Relaxed structures: CdZnS2

In CdZnS2, every Cd atom was replaced by Cu, Sn or Pb. Each began in the structure of CdZnS2, and the atoms and the lattice relaxed within its symmetry.

CdZnS2 (P-4m2), relaxed in BLYP (Quantum ESPRESSO):
{"group": "P-4m2", "cell": {"a": 4.073, "c": 5.847}, "sites": [["Cd", "1a", 0, 0, 0], ["S", "2g", 0, 0.5, 0.7252], ["Zn", "1c", 0.5, 0.5, 0.5]]}

CuZnS2 (P-4m2), relaxed in r2SCAN (our DFT code):
{"group": "P-4m2", "cell": {"a": 3.693, "c": 5.392}, "sites": [["Cu", "1a", 0, 0, 0], ["S", "2g", 0, 0.5, 0.7577], ["Zn", "1c", 0.5, 0.5, 0.5]]}

CuZnS2 (P-4m2), relaxed in PBEsol (our DFT code):
{"group": "P-4m2", "cell": {"a": 3.667, "c": 5.345}, "sites": [["Cu", "1a", 0, 0, 0], ["S", "2g", 0, 0.5, 0.7592], ["Zn", "1c", 0.5, 0.5, 0.5]]}

SnZnS2 (P-4m2), unstable to distortion according to a learned potential, relaxed in r2SCAN (our DFT code):
{"group": "P-4m2", "cell": {"a": 3.988, "c": 6.441}, "sites": [["S", "2g", 0, 0.5, 0.6967], ["Sn", "1a", 0, 0, 0], ["Zn", "1c", 0.5, 0.5, 0.5]]}

SnZnS2 (P-4m2), unstable to distortion according to a learned potential, relaxed in PBEsol (our DFT code):
{"group": "P-4m2", "cell": {"a": 3.956, "c": 6.396}, "sites": [["S", "2g", 0, 0.5, 0.6968], ["Sn", "1a", 0, 0, 0], ["Zn", "1c", 0.5, 0.5, 0.5]]}

PbZnS2 (P-4m2), unstable to distortion according to a learned potential, relaxed in BLYP (Quantum ESPRESSO):
{"group": "P-4m2", "cell": {"a": 4.222, "c": 6.454}, "sites": [["Pb", "1a", 0, 0, 0], ["S", "2g", 0, 0.5, 0.6945], ["Zn", "1c", 0.5, 0.5, 0.5]]}

PbZnS2 (P-4m2), held on the lattice of CdZnS2, relaxed in r2SCAN (our DFT code):
{"group": "P-4m2", "cell": {"a": 3.955, "c": 5.705}, "sites": [["Pb", "1a", 0, 0, 0], ["S", "2g", 0, 0.5, 0.6842], ["Zn", "1c", 0.5, 0.5, 0.5]]}
